Relaxed structures: Mg2AsI

One point defect at a time was put into strained Mg2AsI: Mg vacancy (4-fold site); I vacancy. The perfect cell has 36 atoms. Its lattice was held, and the atoms relaxed.

A neutral Mg vacancy (4-fold site) in Mg2AsI (P3m1), under -0.75% of biaxial strain in the (0001) plane (on the ordered crystal's own axes), 36-atom cell, spin-polarized, relaxed in PBEsol:
{"group": "R3m", "cell": {"a": 13.169, "c": 22.24}, "sites": [["As", "3a", 0, 0, 0.0321], ["As", "3a", 0, 0, 0.3696], ["As", "3a", 0, 0, 0.6895], ["As", "18c", 0.0002, 0.3326, 0.0361], ["I", "9b", 0.2203, 0.1101, 0.2112], ["I", "9b", 0.2218, 0.4435, 0.5431], ["I", "9b", 0.2218, 0.4436, 0.2113], ["Mg", "3a", 0, 0, 0.1434], ["Mg", "3a", 0, 0, 0.4811], ["Mg", "9b", 0.2209, 0.4417, 0.3588], ["Mg", "9b", 0.222, 0.4439, 0.6864], ["Mg", "9b", 0.2221, 0.4442, 0.0278], ["Mg", "18c", 0.0064, 0.3377, 0.481]]}

A neutral I vacancy in Mg2AsI (P3m1), under -0.75% of biaxial strain in the (0001) plane (on the ordered crystal's own axes), 36-atom cell, relaxed in PBEsol:
{"group": "R3m", "cell": {"a": 13.169, "c": 22.24}, "sites": [["As", "9b", 0.1096, 0.2191, 0.9288], ["As", "9b", 0.1104, 0.5552, 0.9219], ["As", "9b", 0.1108, 0.5554, 0.2554], ["I", "3a", 0, 0, 0.4313], ["I", "3a", 0, 0, 0.763], ["I", "18c", 0.0042, 0.3375, 0.7648], ["Mg", "3a", 0, 0, 0.2496], ["Mg", "3a", 0, 0, 0.582], ["Mg", "3a", 0, 0, 0.9054], ["Mg", "9b", 0.0826, 0.1651, 0.039], ["Mg", "9b", 0.1053, 0.5527, 0.3671], ["Mg", "9b", 0.1078, 0.5539, 0.0339], ["Mg", "18c", 0.0009, 0.3316, 0.9145]]}
